Relaxed structures: TaNb2CrN2

Films of TaNb2CrN2 with (100) faces were cut to different thicknesses. Each has the bulk's composition, and bare surfaces. Indices refer to the conventional cell of the ordered crystal (P4/nmm). The in-plane lattice was held at the bulk's, and all atoms relaxed.

TaNb2CrN2 (P4/nmm), relaxed in PBEsol:
{"group": "P4/nmm", "origin": 2, "cell": {"a": 3.06, "c": 15.307}, "sites": [["Cr", "2c", 0.25, 0.25, 0.9603], ["N", "2c", 0.25, 0.25, 0.2989], ["N", "2c", 0.25, 0.25, 0.8314], ["Nb", "2c", 0.25, 0.25, 0.1541], ["Nb", "2c", 0.25, 0.25, 0.6835], ["Ta", "2c", 0.25, 0.25, 0.4427]]}

The (100) surface of TaNb2CrN2 (P4/nmm), 4.6 Å film, relaxed in r2SCAN:
18
Lattice="3.0722 0 0 0 15.4679 0 0 0 16.0599" pbc="T T F"
N 0 4.727 6.394
Ta 0 6.705 6.406
N 0 12.82 6.511
Nb 0 2.739 6.621
Nb 0 10.845 6.583
Cr 0 14.717 6.997
Cr 1.536 0.691 8.03
N 1.536 2.659 8.03
Nb 1.536 4.892 8.03
Ta 1.536 8.36 8.03
N 1.536 10.509 8.03
Nb 1.536 12.731 8.03
Cr 0 14.717 9.063
Nb 0 2.739 9.438
Nb 0 10.845 9.477
N 0 12.82 9.549
N 0 4.727 9.666
Ta 0 6.705 9.654

The (100) surface of TaNb2CrN2 (P4/nmm), 4.6 Å film, relaxed in PBEsol:
18
Lattice="3.0599 0 0 0 15.3071 0 0 0 16.0599" pbc="T T F"
N 0 4.704 6.404
Ta 0 6.671 6.385
N 0 12.681 6.524
Nb 0 2.714 6.631
Nb 0 10.688 6.601
Cr 0 14.563 6.983
Cr 1.53 0.68 8.03
N 1.53 2.629 8.03
Nb 1.53 4.826 8.03
Ta 1.53 8.269 8.03
N 1.53 10.412 8.03
Nb 1.53 12.585 8.03
Cr 0 14.563 9.077
Nb 0 2.714 9.429
Nb 0 10.688 9.459
N 0 12.681 9.536
N 0 4.704 9.656
Ta 0 6.671 9.675

The (100) surface of TaNb2CrN2 (P4/nmm), 6.1 Å film, relaxed in r2SCAN:
24
Lattice="3.0722 0 0 0 15.4679 0 0 0 17.5899" pbc="T T F"
N 0 4.766 6.44
Ta 0 6.751 6.373
N 0 12.921 6.515
Nb 0 2.743 6.618
Nb 0 10.928 6.589
Cr 0 14.847 6.812
Ta 1.536 8.541 7.931
Cr 1.536 0.594 7.995
N 1.536 2.623 7.987
N 1.536 10.793 7.982
Nb 1.536 13.049 8.047
Nb 1.536 4.937 8.052
Nb 0 2.419 9.543
Nb 0 10.531 9.538
N 0 4.675 9.608
N 0 12.845 9.603
Cr 0 14.874 9.595
Ta 0 6.926 9.659
Cr 1.536 0.621 10.778
Nb 1.536 4.54 11.001
Nb 1.536 12.725 10.972
N 1.536 2.547 11.075
Ta 1.536 8.717 11.217
N 1.536 10.702 11.15

The (100) surface of TaNb2CrN2 (P4/nmm), 6.1 Å film, relaxed in PBEsol:
24
Lattice="3.0599 0 0 0 15.3071 0 0 0 17.5899" pbc="T T F"
N 0 4.731 6.423
Ta 0 6.702 6.375
N 0 12.817 6.532
Nb 0 2.711 6.615
Nb 0 10.817 6.62
Cr 0 14.698 6.817
Ta 1.53 8.455 7.942
Cr 1.53 0.588 8.014
N 1.53 2.572 7.967
Nb 1.53 4.834 8.037
N 1.53 10.654 7.997
Nb 1.53 12.869 8.07
Nb 0 2.438 9.52
N 0 4.653 9.593
Ta 0 6.852 9.648
Nb 0 10.473 9.553
N 0 12.735 9.623
Cr 0 14.719 9.576
Cr 1.53 0.609 10.773
Nb 1.53 4.491 10.97
Nb 1.53 12.596 10.975
N 1.53 2.49 11.058
Ta 1.53 8.605 11.215
N 1.53 10.576 11.167

The (100) surface of TaNb2CrN2 (P4/nmm), 7.6 Å film, spin-polarized, relaxed in r2SCAN (doubtful):
30
Lattice="3.0722 0 0 0 15.4679 0 0 0 19.1199" pbc="T T F"
Ta 0 6.733 6.239
N 0 4.754 6.37
N 0 12.768 6.488
Cr 0 14.777 6.536
Nb 0 2.773 6.611
Nb 0 10.817 6.556
Ta 1.536 8.452 7.834
Cr 1.536 0.621 8.04
N 1.536 2.671 8.03
Nb 1.536 4.96 8.002
N 1.536 10.679 8.028
Nb 1.536 12.928 8.033
Nb 0 2.444 9.56
N 0 4.711 9.56
Ta 0 6.899 9.56
Nb 0 10.324 9.56
N 0 12.721 9.56
Cr 0 14.791 9.56
Cr 1.536 0.621 11.08
N 1.536 2.671 11.089
Nb 1.536 4.96 11.118
N 1.536 10.679 11.092
Nb 1.536 12.928 11.087
Ta 1.536 8.452 11.286
Nb 0 2.773 12.509
Nb 0 10.817 12.563
N 0 12.768 12.632
Cr 0 14.777 12.584
N 0 4.754 12.75
Ta 0 6.733 12.881

The (100) surface of TaNb2CrN2 (P4/nmm), 7.6 Å film, spin-polarized, relaxed in PBEsol (doubtful):
30
Lattice="3.0599 0 0 0 15.3071 0 0 0 19.1199" pbc="T T F"
Ta 0 6.634 6.269
N 0 4.677 6.371
N 0 12.763 6.499
Nb 0 2.682 6.646
Nb 0 10.778 6.599
Cr 0 14.639 6.778
Ta 1.53 8.386 7.846
N 1.53 2.559 8.039
Nb 1.53 4.823 8.018
N 1.53 10.589 8.027
Cr 1.53 0.566 8.101
Nb 1.53 12.816 8.058
Nb 0 2.412 9.56
N 0 4.641 9.56
Ta 0 6.818 9.56
Nb 0 10.297 9.56
N 0 12.644 9.56
Cr 0 14.649 9.56
Cr 1.53 0.566 11.019
N 1.53 2.559 11.081
Nb 1.53 4.823 11.102
N 1.53 10.589 11.093
Nb 1.53 12.816 11.062
Ta 1.53 8.386 11.274
Cr 0 14.639 12.341
Nb 0 2.682 12.474
Nb 0 10.778 12.521
N 0 12.763 12.621
N 0 4.677 12.749
Ta 0 6.634 12.851

The (100) surface of TaNb2CrN2 (P4/nmm), 9.2 Å film, relaxed in r2SCAN:
36
Lattice="3.0722 0 0 0 15.4679 0 0 0 20.6499" pbc="T T F"
Ta 0 6.668 6.232
N 0 4.709 6.378
N 0 12.914 6.531
Nb 0 10.919 6.586
Nb 0 2.707 6.688
Cr 0 14.863 6.874
Ta 1.536 8.538 7.753
Nb 1.536 4.911 8.003
N 1.536 10.814 7.992
Nb 1.536 13.08 8.027
Cr 1.536 0.595 8.093
N 1.536 2.624 8.05
Ta 0 6.941 9.47
Nb 0 10.403 9.512
Nb 0 2.42 9.592
N 0 4.731 9.611
N 0 12.796 9.576
Cr 0 14.834 9.643
Cr 1.536 0.634 11.006
N 1.536 10.737 11.039
N 1.536 2.672 11.074
Nb 1.536 5.065 11.138
Nb 1.536 13.048 11.057
Ta 1.536 8.527 11.18
Nb 0 2.388 12.623
Nb 0 10.557 12.647
N 0 12.844 12.6
Cr 0 14.873 12.557
N 0 4.654 12.658
Ta 0 6.93 12.897
Cr 1.536 0.605 13.776
Nb 1.536 12.761 13.962
N 1.536 2.554 14.119
Nb 1.536 4.549 14.064
N 1.536 10.759 14.272
Ta 1.536 8.8 14.418

The (100) surface of TaNb2CrN2 (P4/nmm), 9.2 Å film, relaxed in PBEsol:
36
Lattice="3.0599 0 0 0 15.3071 0 0 0 20.6499" pbc="T T F"
Ta 0 6.636 6.241
N 0 4.689 6.37
N 0 12.838 6.543
Nb 0 10.844 6.613
Nb 0 2.691 6.685
Cr 0 14.719 6.885
Ta 1.53 8.457 7.776
N 1.53 2.57 8.032
Nb 1.53 4.817 8
N 1.53 10.673 8.002
Cr 1.53 0.585 8.113
Nb 1.53 12.891 8.066
Ta 0 6.87 9.469
Nb 0 10.326 9.534
Nb 0 2.432 9.577
N 0 4.685 9.596
N 0 12.662 9.601
Cr 0 14.675 9.647
Cr 1.53 0.633 11.003
N 1.53 2.645 11.048
Nb 1.53 4.981 11.116
N 1.53 10.622 11.054
Nb 1.53 12.875 11.072
Ta 1.53 8.437 11.181
Cr 0 14.723 12.537
Nb 0 2.416 12.584
N 0 4.635 12.648
N 0 12.737 12.618
Nb 0 10.49 12.65
Ta 0 6.85 12.874
Cr 1.53 0.588 13.765
Nb 1.53 4.463 14.036
Nb 1.53 12.616 13.965
N 1.53 2.469 14.107
N 1.53 10.618 14.28
Ta 1.53 8.672 14.408
